Relaxed structures: InSbNi2O6

Biaxial strain was applied to InSbNi2O6 in the (0001) plane. Positive strain is tensile. Indices refer to the conventional cell of the ordered crystal (R3). The atoms and the rest of the lattice relaxed, so that the only stress is the imposed one.

InSbNi2O6 (R3), spin-polarized, relaxed in PBEsol:
{"group": "R3", "cell": {"a": 5.203, "c": 13.974}, "sites": [["In", "3a", 0, 0, 0.2068], ["Ni", "3a", 0, 0, 0.0011], ["Ni", "3a", 0, 0, 0.4955], ["O", "9b", 0.0013, 0.3124, 0.0934], ["O", "9b", 0.026, 0.7212, 0.5985], ["Sb", "3a", 0, 0, 0.6973]]}

InSbNi2O6 (R3), -2% biaxial strain in the (0001) plane, spin-polarized, relaxed in PBEsol:
{"group": "R3", "cell": {"a": 5.099, "c": 14.301}, "sites": [["In", "3a", 0, 0, 0.7956], ["Ni", "3a", 0, 0, 0.5025], ["Ni", "3a", 0, 0, 0.9976], ["O", "9b", 0.0221, 0.3522, 0.5735], ["O", "9b", 0.0538, 0.6949, 0.0679], ["Sb", "3a", 0, 0, 0.304]]}

InSbNi2O6 (R3), -1% biaxial strain in the (0001) plane, spin-polarized, relaxed in PBEsol:
{"group": "R3", "cell": {"a": 5.151, "c": 14.136}, "sites": [["In", "3a", 0, 0, 0.2056], ["Ni", "3a", 0, 0, 0.0017], ["Ni", "3a", 0, 0, 0.4965], ["O", "9b", 0.0022, 0.3134, 0.0933], ["O", "9b", 0.027, 0.6395, 0.2653], ["Sb", "3a", 0, 0, 0.6966]]}

InSbNi2O6 (R3), +1% biaxial strain in the (0001) plane, spin-polarized, relaxed in PBEsol:
{"group": "R3", "cell": {"a": 5.255, "c": 13.815}, "sites": [["In", "3a", 0, 0, 0.792], ["Ni", "3a", 0, 0, 0.5055], ["Ni", "3a", 0, 0, 0.9995], ["O", "9b", 0.0222, 0.3551, 0.5732], ["O", "9b", 0.0547, 0.6915, 0.0683], ["Sb", "3a", 0, 0, 0.3022]]}

InSbNi2O6 (R3), +2% biaxial strain in the (0001) plane, spin-polarized, relaxed in PBEsol:
{"group": "R3", "cell": {"a": 5.307, "c": 13.66}, "sites": [["In", "3a", 0, 0, 0.7909], ["Ni", "3a", 0, 0, 0], ["Ni", "3a", 0, 0, 0.5064], ["O", "9b", 0.0003, 0.3112, 0.9064], ["O", "9b", 0.0549, 0.6903, 0.0685], ["Sb", "3a", 0, 0, 0.3016]]}

InSbNi2O6 (R3), +2% biaxial strain in the (0001) plane, other dimensions held, spin-polarized, relaxed in PBEsol:
{"group": "R3", "cell": {"a": 5.307, "c": 13.974}, "sites": [["In", "3a", 0, 0, 0.7928], ["Ni", "3a", 0, 0, 0.5052], ["Ni", "3a", 0, 0, 0.9994], ["O", "9b", 0.0021, 0.3122, 0.9066], ["O", "9b", 0.0541, 0.6889, 0.0679], ["Sb", "3a", 0, 0, 0.3027]]}
